Crystal record: NaLiCo2O4 (Pmm2)

The starting structure is that of LiMnO2 (Pmmn), with half of the Li replaced by Na and Mn replaced by Co in one ordered arrangement.

Method
We optimised the atoms and lattice with plane-wave PBEsol in VASP, keeping the symmetry. We then ran r2SCAN (GPAW) and all-electron PBE (FLEUR) on the result. For comparison we relaxed it with the machine-learned potential PET-OMAD-S.

Computing times, on virtual CPUs of a shared server
Method | k-points | One run
PBEsol (VASP) | 14×10×6 | not given
r2SCAN (GPAW) | 14×10×6 | 7.8 min on 8 CPUs
PET-OMAD-S | n/a | under 1 s on 1 CPU
One run is the wall time to compute the 8-atom cell from scratch, at fixed geometry with those k-points, plus any analysis of its bands, orbitals and charges, which differs between methods.

The density of states is a broadened average over interpolated bands, and can be 20% or more from the value at the Fermi level itself. The orbitals' densities at the program's own Fermi level add up to more than the PBEsol density of states. Two such values in three are over 10% too low, and some by half. The properties listed below are for a state with no moment on Co.

Structure
The crystal is orthorhombic (Pmm2). Its primitive cell in extended XYZ format, in Å:
8
Lattice="0 0 -2.8455 0 3.8778 0 6.8401 0 0" pbc="T T T"
Li 4.814 0 0
O 1.89 0 -1.423
O 0.342 1.939 0
O 6.208 0 -1.423
O 4.645 1.939 0
Na 2.825 1.939 -1.423
Co 5.919 1.939 -1.423
Co 0.718 0 0

Properties
Property | Method and value
Band gap (eV) | PBEsol gives 0.00, r2SCAN gives 0.24, PBE gives 0.00
Formation energy (eV/atom) | PBEsol gives −1.357
Volume per atom (Å³) | PBEsol gives 9.43, PET-OMAD-S gives 9.49
Density of states at E_F (states/eV per atom) | PBEsol gives 0.38, PBE gives 0.28
Highest phonon at Γ (cm⁻¹) | PBEsol gives 642, PET-OMAD-S gives 639

It has no band gap in PBEsol, and the states at the Fermi level are mainly Co d. Local-orbital AM05 in the program SIESTA has no result, as it relaxes the parent to another structure.

Stability
At 0 K, PBEsol finds it unstable against strain.